Relaxed structures: Hf2NbSnS8

Sheets with different numbers of (100) layers were taken from layered Hf2NbSnS8, stacked as in the bulk. Indices refer to the conventional cell of the ordered crystal (P2/m). Each sheet stands free in vacuum, and its atoms and in-plane lattice relaxed.

A sheet of Hf2NbSnS8 (P2/m), 1 layer, relaxed in r2SCAN+D3(BJ):
12
Lattice="12.5362 0 0 0 3.5653 0 0 0 16.0705" pbc="T T F"
S 8.407 0 6.492
S 11.604 1.783 6.549
S 2.041 0 6.636
S 5.134 1.783 6.619
Hf 9.48 1.783 7.901
Nb 0 0 8.035
Sn 6.268 0 8.035
Hf 3.057 1.783 8.169
S 10.495 0 9.434
S 0.932 1.783 9.521
S 7.403 1.783 9.451
S 4.129 0 9.578

A sheet of Hf2NbSnS8 (P2/m), 1 layer, relaxed in rVV10:
12
Lattice="12.7299 0 0 0 3.6091 0 0 0 16.0705" pbc="T T F"
S 8.572 0 6.451
S 11.801 1.805 6.527
S 2.064 0 6.64
S 5.166 1.805 6.602
Hf 9.631 1.805 7.874
Nb 0 0 8.035
Sn 6.365 0 8.035
Hf 3.099 1.805 8.196
S 10.666 0 9.431
S 0.929 1.805 9.543
S 7.564 1.805 9.469
S 4.158 0 9.619

A sheet of Hf2NbSnS8 (P2/m), 2 layers, relaxed in r2SCAN+D3(BJ):
24
Lattice="12.5302 0 0 0 3.5626 0 0 0 21.9067" pbc="T T F"
S 8.429 0 6.474
S 11.603 1.781 6.539
S 2.032 0 6.595
S 5.142 1.781 6.57
Hf 9.483 1.781 7.9
Nb 0.003 0 8.024
Sn 6.275 0 7.988
Hf 3.06 1.781 8.112
S 10.504 0 9.431
S 7.392 1.781 9.417
S 4.13 0 9.521
S 0.951 1.781 9.497
S 8.409 0 12.386
S 11.587 1.781 12.41
S 2.035 0 12.476
S 5.146 1.781 12.49
Hf 9.479 1.781 13.794
Nb 0.006 0 13.883
Sn 6.263 0 13.919
Hf 3.056 1.781 14.007
S 10.506 0 15.312
S 7.397 1.781 15.337
S 4.11 0 15.433
S 0.936 1.781 15.367

A sheet of Hf2NbSnS8 (P2/m), 2 layers, relaxed in rVV10:
24
Lattice="12.7341 0 0 0 3.6092 0 0 0 21.9067" pbc="T T F"
S 8.606 0 6.459
S 11.807 1.805 6.534
S 2.055 0 6.6
S 5.191 1.805 6.564
Hf 9.645 1.805 7.899
Nb 0.003 0 8.036
Sn 6.381 0 8.006
Hf 3.107 1.805 8.134
S 10.692 0 9.451
S 0.958 1.805 9.527
S 7.559 1.805 9.459
S 4.159 0 9.566
S 8.583 0 12.341
S 5.184 1.805 12.447
S 11.784 1.805 12.38
S 2.051 0 12.455
Hf 9.635 1.805 13.772
Nb 0.005 0 13.87
Sn 6.361 0 13.9
Hf 3.097 1.805 14.008
S 10.687 0 15.306
S 7.551 1.805 15.343
S 4.136 0 15.448
S 0.935 1.805 15.373
